Crystal record: Ni2CoPt (P3m1)

Ni2CoPt was built from Ru2CoPt (P3m1; itself made from Ru by substitution) by replacing Ru by Ni.

Method
Structure relaxed by PBE in the program VASP. Relaxed separately: the machine-learned potential SevenNet-0.

Computing times, on virtual CPUs of a shared server
Method | k-points | One run
PBE (VASP) | 17×17×5 | 2.5 min on 1 CPU
r2SCAN (VASP) | 17×17×5 | 50 min on 2 CPUs
SevenNet-0 | n/a | under 1 s on 1 CPU
One run is the wall time to compute the 4-atom cell from scratch, at fixed geometry with those k-points, plus any analysis of its bands, orbitals and charges, which differs between methods.

The plasma energy is the unscreened one, from the bands' slopes on the Fermi surface, which was sampled on a fine grid of its own, and not on the k-mesh. It is not the plasmon's energy, which is shifted by transitions between bands. Among metals that have been measured, Drude fits to optical data mostly come within 10% of such values for simple and noble metals. They are up to about 40% lower for transition metals and their compounds, and lower still for strongly correlated ones. The mean over directions is a root mean square. Spin-orbit coupling can matter with Pt: in tests on metals with 5d elements, it lowered the plasma energy by 5% typically and 17% at most. Bulk Ni2CoPt was computed with parallel spins. At its relaxed geometry under PBE, the lower of two antiparallel starts ends about 25 meV per magnetic atom higher, and no other order was tried.

Structure
The crystal is trigonal (P3m1). Its primitive cell in POSCAR format:
Ni2CoPt
1.0
2.6333 0 0
-1.3166 2.2805 0
0 0 8.2849
Co Ni Pt
1 2 1
Direct
0.3333 0.6667 0.1406
0.6667 0.3333 0.3723
0.3333 0.6667 0.6098
0.6667 0.3333 0.8773

Properties
Property | PBE | SevenNet-0
Formation energy (eV/atom) | 0.034 | 0.074
Spin moment per atom (μB) | 0.86 | n/a
Volume per atom (Å³) | 12.44 | 12.52
Drude plasma energy (mean over directions), in eV | 5.93 | n/a

It has no band gap in PBE, and the states at the Fermi level are mainly Ni d and Co d.

Stability
At 0 K, SevenNet-0 finds no imaginary vibration in a supercell of 64 atoms. In PBE it is unstable against its elements.